Relaxed structures: Ru6NiCu2Al5

The amount of Fe in Ru6NiCu2Al5 was varied, by putting it in place of one Ru atom (site 3 of 6) in cells of 28 and 14 atoms. In each cell the atoms and the lattice relaxed.

Ru6NiCu2Al5 (P4mm), relaxed in PBEsol (our DFT code):
{"group": "P4mm", "cell": {"a": 2.957, "c": 20.491}, "sites": [["Al", "1a", 0, 0, 0.286], ["Al", "1a", 0, 0, 0.4301], ["Al", "1a", 0, 0, 0.7164], ["Al", "1a", 0, 0, 0.8545], ["Al", "1a", 0, 0, 0.9965], ["Cu", "1a", 0, 0, 0.1414], ["Cu", "1a", 0, 0, 0.5747], ["Ni", "1b", 0.5, 0.5, 0.7855], ["Ru", "1b", 0.5, 0.5, 0.0706], ["Ru", "1b", 0.5, 0.5, 0.2127], ["Ru", "1b", 0.5, 0.5, 0.358], ["Ru", "1b", 0.5, 0.5, 0.5034], ["Ru", "1b", 0.5, 0.5, 0.6466], ["Ru", "1b", 0.5, 0.5, 0.9235]]}

Ru6NiCu2Al5 (P4mm), relaxed in HSE12s (our DFT code):
{"group": "P4mm", "cell": {"a": 2.941, "c": 20.617}, "sites": [["Al", "1a", 0, 0, 0.2874], ["Al", "1a", 0, 0, 0.4296], ["Al", "1a", 0, 0, 0.716], ["Al", "1a", 0, 0, 0.8556], ["Al", "1a", 0, 0, 0.9945], ["Cu", "1a", 0, 0, 0.1411], ["Cu", "1a", 0, 0, 0.5752], ["Ni", "1b", 0.5, 0.5, 0.7861], ["Ru", "1b", 0.5, 0.5, 0.0676], ["Ru", "1b", 0.5, 0.5, 0.2145], ["Ru", "1b", 0.5, 0.5, 0.3585], ["Ru", "1b", 0.5, 0.5, 0.5017], ["Ru", "1b", 0.5, 0.5, 0.65], ["Ru", "1b", 0.5, 0.5, 0.9222]]}

Ru6NiCu2Al5 (P4mm), relaxed in HSE06 (our DFT code):
{"group": "P4mm", "cell": {"a": 2.95, "c": 20.625}, "sites": [["Al", "1a", 0, 0, 0.2872], ["Al", "1a", 0, 0, 0.4298], ["Al", "1a", 0, 0, 0.716], ["Al", "1a", 0, 0, 0.8555], ["Al", "1a", 0, 0, 0.9948], ["Cu", "1a", 0, 0, 0.1411], ["Cu", "1a", 0, 0, 0.5751], ["Ni", "1b", 0.5, 0.5, 0.7859], ["Ru", "1b", 0.5, 0.5, 0.0683], ["Ru", "1b", 0.5, 0.5, 0.2139], ["Ru", "1b", 0.5, 0.5, 0.3586], ["Ru", "1b", 0.5, 0.5, 0.5024], ["Ru", "1b", 0.5, 0.5, 0.6489], ["Ru", "1b", 0.5, 0.5, 0.9225]]}

Ru6NiCu2Al5 (P4mm), relaxed in LDA (SIESTA):
{"group": "P4mm", "cell": {"a": 2.935, "c": 20.347}, "sites": [["Al", "1a", 0, 0, 0.2857], ["Al", "1a", 0, 0, 0.4307], ["Al", "1a", 0, 0, 0.7168], ["Al", "1a", 0, 0, 0.8536], ["Al", "1a", 0, 0, 0.9966], ["Cu", "1a", 0, 0, 0.1413], ["Cu", "1a", 0, 0, 0.575], ["Ni", "1b", 0.5, 0.5, 0.7853], ["Ru", "1b", 0.5, 0.5, 0.0707], ["Ru", "1b", 0.5, 0.5, 0.2124], ["Ru", "1b", 0.5, 0.5, 0.3582], ["Ru", "1b", 0.5, 0.5, 0.5039], ["Ru", "1b", 0.5, 0.5, 0.6466], ["Ru", "1b", 0.5, 0.5, 0.9232]]}

Fe substituting for Ru (site 3 of 6) in Ru6NiCu2Al5 (P4mm), 8.33% Fe, spin-polarized, relaxed in r2SCAN (our DFT code) (doubtful: the cells may be in different spin or electronic states, so their differences needn't come from the stated change):
28
Lattice="-2.9747 2.9747 0 -2.9747 -2.9747 0 2.9747 0 20.4313" pbc="T T T"
Ru -1.487 -1.487 1.45
Ru -1.487 1.487 1.456
Cu -2.975 0 2.917
Cu 0 0 2.917
Ru -1.487 -1.487 4.428
Ru -1.487 1.487 4.366
Al -2.975 0 5.842
Al 0 0 5.842
Fe -1.487 -1.487 7.327
Ru -1.487 1.487 7.321
Al -2.975 0 8.797
Al 0 0 8.797
Ru -1.487 -1.487 10.206
Ru -1.487 1.487 10.276
Cu -2.975 0 11.724
Cu 0 0 11.724
Ru -1.487 -1.487 13.209
Ru -1.487 1.487 13.202
Al -2.975 0 14.627
Al 0 0 14.627
Ni -1.487 -1.487 16.04
Ni -1.487 1.487 16.042
Al -2.975 0 17.46
Al 0 0 17.46
Ru -1.487 -1.487 18.862
Ru -1.487 1.487 18.865
Al -2.975 0 20.343
Al 0 0 20.343

Fe substituting for Ru (site 3 of 6) in Ru6NiCu2Al5 (P4mm), 8.33% Fe, spin-polarized, relaxed in PBEsol (our DFT code):
28
Lattice="-2.9471 2.9471 0 -2.9471 -2.9471 0 2.9471 0 20.4746" pbc="T T T"
Ru -1.474 -1.474 1.463
Ru -1.474 1.474 1.463
Cu -2.947 0 2.927
Cu 0 0 2.927
Ru -1.474 -1.474 4.425
Ru -1.474 1.474 4.387
Al -2.947 0 5.889
Al 0 0 5.889
Fe -1.474 -1.474 7.333
Ru -1.474 1.474 7.332
Al -2.947 0 8.778
Al 0 0 8.778
Ru -1.474 -1.474 10.242
Ru -1.474 1.474 10.279
Cu -2.947 0 11.737
Cu 0 0 11.737
Ru -1.474 -1.474 13.22
Ru -1.474 1.474 13.219
Al -2.947 0 14.657
Al 0 0 14.657
Ni -1.474 -1.474 16.076
Ni -1.474 1.474 16.076
Al -2.947 0 17.488
Al 0 0 17.488
Ru -1.474 -1.474 18.911
Ru -1.474 1.474 18.91
Al -2.947 0 20.415
Al 0 0 20.415

Fe substituting for Ru (site 3 of 6) in Ru6NiCu2Al5 (P4mm), 16.7% Fe, spin-polarized, relaxed in r2SCAN (our DFT code) (doubtful: the cells may be in different spin or electronic states, so their differences needn't come from the stated change):
14
Lattice="3.0084 0 0 0 3.0084 0 0 0 19.9333" pbc="T T T"
Ru 1.504 1.504 1.488
Cu 0 0 2.926
Ru 1.504 1.504 4.409
Al 0 0 5.738
Fe 1.504 1.504 7.152
Al 0 0 8.549
Ru 1.504 1.504 9.867
Cu 0 0 11.358
Ru 1.504 1.504 12.821
Al 0 0 14.212
Ni 1.504 1.504 15.626
Al 0 0 17.043
Ru 1.504 1.504 18.424
Al 0 0 19.888

Fe substituting for Ru (site 3 of 6) in Ru6NiCu2Al5 (P4mm), 16.7% Fe, spin-polarized, relaxed in PBEsol (our DFT code):
14
Lattice="2.9368 0 0 0 2.9368 0 0 0 20.3866" pbc="T T T"
Ru 1.468 1.468 1.488
Cu 0 0 2.962
Ru 1.468 1.468 4.449
Al 0 0 5.932
Fe 1.468 1.468 7.3
Al 0 0 8.669
Ru 1.468 1.468 10.152
Cu 0 0 11.639
Ru 1.468 1.468 13.133
Al 0 0 14.577
Ni 1.468 1.468 15.998
Al 0 0 17.413
Ru 1.468 1.468 18.84
Al 0 0 20.347

Fe substituting for Ru (site 3 of 6) in Ru6NiCu2Al5 (P4mm), 16.7% Fe, spin-polarized, relaxed in HSE06 (our DFT code) (doubtful: the cells may be in different spin or electronic states, so their differences needn't come from the stated change):
14
Lattice="3.0129 0 0 0 3.0129 0 0 0 19.9758" pbc="T T T"
Ru 1.506 1.506 1.478
Cu 0 0 2.94
Ru 1.506 1.506 4.444
Al 0 0 5.699
Fe 1.506 1.506 7.169
Al 0 0 8.623
Ru 1.506 1.506 9.881
Cu 0 0 11.394
Ru 1.506 1.506 12.858
Al 0 0 14.247
Ni 1.506 1.506 15.664
Al 0 0 17.084
Ru 1.506 1.506 18.456
Al 0 0 19.882

Fe substituting for Ru (site 3 of 6) in Ru6NiCu2Al5 (P4mm), 16.7% Fe, spin-polarized, relaxed in LDA (SIESTA):
14
Lattice="2.9143 0 0 0 2.9143 0 0 0 20.2204" pbc="T T T"
Ru 1.457 1.457 1.482
Cu 0 0 2.942
Ru 1.457 1.457 4.415
Al 0 0 5.895
Fe 1.457 1.457 7.244
Al 0 0 8.591
Ru 1.457 1.457 10.071
Cu 0 0 11.544
Ru 1.457 1.457 13.022
Al 0 0 14.464
Ni 1.457 1.457 15.862
Al 0 0 17.252
Ru 1.457 1.457 18.682
Al 0 0 20.187
